Relaxed structures: PdIn2

Films of PdIn2 with (010) faces were cut to different thicknesses. Each has the bulk's composition, and bare surfaces. Indices refer to the conventional cell of the ordered crystal (Immm). On the tetragonal axes of the simpler crystal in which Pd and In aren't told apart, (010) is of the type {100}. The in-plane lattice was held at the bulk's, and all atoms relaxed.

PdIn2 (I4/mmm), relaxed in r2SCAN (VASP):
{"group": "I4/mmm", "cell": {"a": 3.681, "c": 8.774}, "sites": [["In", "4e", 0, 0, 0.1609], ["Pd", "2b", 0, 0, 0.5]]}

PdIn2 (I4/mmm), relaxed in PBEsol (VASP):
{"group": "I4/mmm", "cell": {"a": 3.631, "c": 8.781}, "sites": [["In", "4e", 0, 0, 0.1603], ["Pd", "2b", 0, 0, 0.5]]}

PdIn2 (I4/mmm), relaxed in optB88-vdW (SIESTA):
{"group": "I4/mmm", "cell": {"a": 3.727, "c": 9.01}, "sites": [["In", "4e", 0, 0, 0.1604], ["Pd", "2b", 0, 0, 0.5]]}

The (010) surface of PdIn2 (I4/mmm), 3.7 Å film, relaxed in r2SCAN (VASP):
6
Lattice="3.6791 0 0 0 8.7755 0 0 0 14.8255" pbc="T T F"
In 1.84 2.637 6.273
In 1.84 6.139 6.273
Pd 0 4.388 7.305
Pd 1.84 0 7.521
In 0 1.751 8.553
In 0 7.024 8.553

The (010) surface of PdIn2 (I4/mmm), 3.7 Å film, relaxed in PBEsol (VASP):
6
Lattice="3.6314 0 0 0 8.7787 0 0 0 14.8255" pbc="T T F"
In 1.816 2.632 6.282
In 1.816 6.147 6.282
Pd 0 4.389 7.323
Pd 1.816 0 7.502
In 0 1.758 8.543
In 0 7.021 8.543

The (010) surface of PdIn2 (I4/mmm), 3.7 Å film, relaxed in optB88-vdW (SIESTA):
6
Lattice="3.7273 0 0 0 9.0089 0 0 0 14.8255" pbc="T T F"
In 1.864 2.668 6.212
In 1.864 6.341 6.212
Pd 0 4.504 7.238
Pd 1.864 0 7.588
In 0 1.836 8.613
In 0 7.172 8.613

The (010) surface of PdIn2 (I4/mmm), 5.5 Å film, relaxed in r2SCAN (VASP):
9
Lattice="3.6791 0 0 0 8.7755 0 0 0 16.6509" pbc="T T F"
In 1.84 2.895 6.366
In 1.84 5.88 6.366
Pd 1.84 0 6.878
In 0 1.512 8.325
Pd 0 4.388 8.325
In 0 7.263 8.325
Pd 1.84 0 9.773
In 1.84 2.895 10.285
In 1.84 5.88 10.285

The (010) surface of PdIn2 (I4/mmm), 5.5 Å film, relaxed in PBEsol (VASP):
9
Lattice="3.6314 0 0 0 8.7787 0 0 0 16.6509" pbc="T T F"
In 1.816 2.897 6.386
In 1.816 5.881 6.386
Pd 1.816 0 6.884
In 0 1.507 8.325
Pd 0 4.389 8.325
In 0 7.272 8.325
Pd 1.816 0 9.767
In 1.816 2.897 10.265
In 1.816 5.881 10.265

The (010) surface of PdIn2 (I4/mmm), 5.5 Å film, relaxed in optB88-vdW (SIESTA):
9
Lattice="3.7273 0 0 0 9.0089 0 0 0 16.6509" pbc="T T F"
In 1.864 2.961 6.265
In 1.864 6.048 6.265
Pd 1.864 0 6.896
In 0 1.586 8.325
Pd 0 4.504 8.325
In 0 7.423 8.325
Pd 1.864 0 9.754
In 1.864 2.961 10.386
In 1.864 6.048 10.386

The (010) surface of PdIn2 (I4/mmm), 7.3 Å film, relaxed in r2SCAN (VASP):
12
Lattice="3.6791 0 0 0 8.7755 0 0 0 18.4764" pbc="T T F"
In 1.84 2.933 6.37
In 1.84 5.843 6.37
Pd 1.84 0 6.88
In 0 1.477 8.298
In 0 7.299 8.298
Pd 0 4.388 8.502
Pd 1.84 0 9.974
In 1.84 2.911 10.179
In 1.84 5.864 10.179
Pd 0 4.388 11.597
In 0 1.455 12.107
In 0 7.321 12.107

The (010) surface of PdIn2 (I4/mmm), 7.3 Å film, relaxed in PBEsol (VASP):
12
Lattice="3.6314 0 0 0 8.7787 0 0 0 18.4764" pbc="T T F"
In 1.816 2.934 6.399
In 1.816 5.844 6.399
Pd 1.816 0 6.907
In 0 1.47 8.317
In 0 7.309 8.317
Pd 0 4.389 8.487
Pd 1.816 0 9.99
In 1.816 2.919 10.16
In 1.816 5.859 10.16
Pd 0 4.389 11.57
In 0 1.455 12.078
In 0 7.324 12.078

The (010) surface of PdIn2 (I4/mmm), 7.3 Å film, relaxed in optB88-vdW (SIESTA):
12
Lattice="3.7273 0 0 0 9.0089 0 0 0 18.4764" pbc="T T F"
In 1.864 2.98 6.241
In 1.864 6.029 6.241
Pd 1.864 0 6.888
In 0 1.518 8.299
In 0 7.491 8.299
Pd 0 4.504 8.441
Pd 1.864 0 10.035
In 1.864 2.986 10.177
In 1.864 6.023 10.177
Pd 0 4.504 11.588
In 0 1.524 12.235
In 0 7.485 12.235

The (010) surface of PdIn2 (I4/mmm), 9.1 Å film, relaxed in r2SCAN (VASP):
15
Lattice="3.6791 0 0 0 8.7755 0 0 0 20.3019" pbc="T T F"
In 1.84 2.942 6.392
In 1.84 5.833 6.392
Pd 1.84 0 6.914
In 0 1.468 8.295
In 0 7.308 8.295
Pd 0 4.388 8.499
Pd 1.84 0 10.151
In 1.84 2.968 10.151
In 1.84 5.808 10.151
Pd 0 4.388 11.802
In 0 1.468 12.007
In 0 7.308 12.007
Pd 1.84 0 13.388
In 1.84 2.942 13.91
In 1.84 5.833 13.91

The (010) surface of PdIn2 (I4/mmm), 9.1 Å film, relaxed in PBEsol (VASP):
15
Lattice="3.6314 0 0 0 8.7787 0 0 0 20.3019" pbc="T T F"
In 1.816 2.942 6.441
In 1.816 5.837 6.441
Pd 1.816 0 6.957
In 0 1.462 8.334
In 0 7.317 8.334
Pd 0 4.389 8.495
Pd 1.816 0 10.151
In 1.816 2.979 10.151
In 1.816 5.799 10.151
Pd 0 4.389 11.807
In 0 1.462 11.968
In 0 7.317 11.968
Pd 1.816 0 13.345
In 1.816 2.942 13.861
In 1.816 5.837 13.861
